Crystal record: MgSiO3 (R-3c)

This crystal was derived from MgCO3 (R-3c) by replacing C by Si.

Method
We optimised the atoms and lattice with plane-wave PBEsol in VASP, keeping the symmetry. We then ran the hybrid HSE06@PBE (GPAW) on the result.

Computing times, on virtual CPUs of a shared server
Method | k-points | One run
PBEsol (VASP) | 7×7×7 | not given
r2SCAN (GPAW) | 7×7×7 | 8.8 min on 6 CPUs
HSE06@PBE (GPAW) | 4×4×4 | 3.4 min on 4 CPUs
One run is the wall time to compute the 10-atom cell from scratch, at fixed geometry with those k-points, plus any analysis of its bands, orbitals and charges, which differs between methods.

For the thermal conductivity, force constants were fitted to randomly displaced supercells, with k-meshes of their own, for the phonons' Boltzmann equation with three-phonon, four-phonon and isotope scattering. The crystal is perfect, ordered and at its 0 K volume, and conduction by electrons is left out. With PBEsol, half of 51 measured crystals came within a fifth and nine in ten within a factor of 1.7, not counting the softest and most anharmonic, for which no value is given. Heat that tunnels between modes is added, by Wigner's formula. For soft crystals, as here, the conductivity has typically come out a fifth too low. A learned potential lacks long-range dipole forces, and is typically 10 to 25% from DFT.

Structure
The crystal is trigonal, R-3c (No. 167, hexagonal axes), with a = 4.998 Å, c = 14.476 Å. Its sites are Si 6a (0, 0, 1/4); O 18e (0, 0.3186, 1/4); Mg 6b (0, 0, 0).

Properties
Property | Method and value
Band gap (eV) | PBEsol gives 3.67, HSE06@PBE gives 5.58
Formation energy (eV/atom) | PBEsol gives −2.628
Volume per atom (Å³) | PBEsol gives 10.44
Mean lattice thermal conductivity at 300 K (W/(m K)) | PBEsol gives 3.62

In PBEsol the gap is indirect; the valence edge is mainly O p; the conduction edge is mainly O s and Si s. In Quantum ESPRESSO, PBEsol gives a mean lattice thermal conductivity at 300 K of 3.95 W/(m K). The machine-learned potential PET-MAD-S 1.6 disagrees on the mean lattice thermal conductivity at 300 K, giving 8.89 W/(m K).

Experiment
A sample of this composition has been made, with a cell that fits R-3 (Reynard et al., 1996).

Stability
At 0 K, PBEsol finds no imaginary vibration at the zone centre.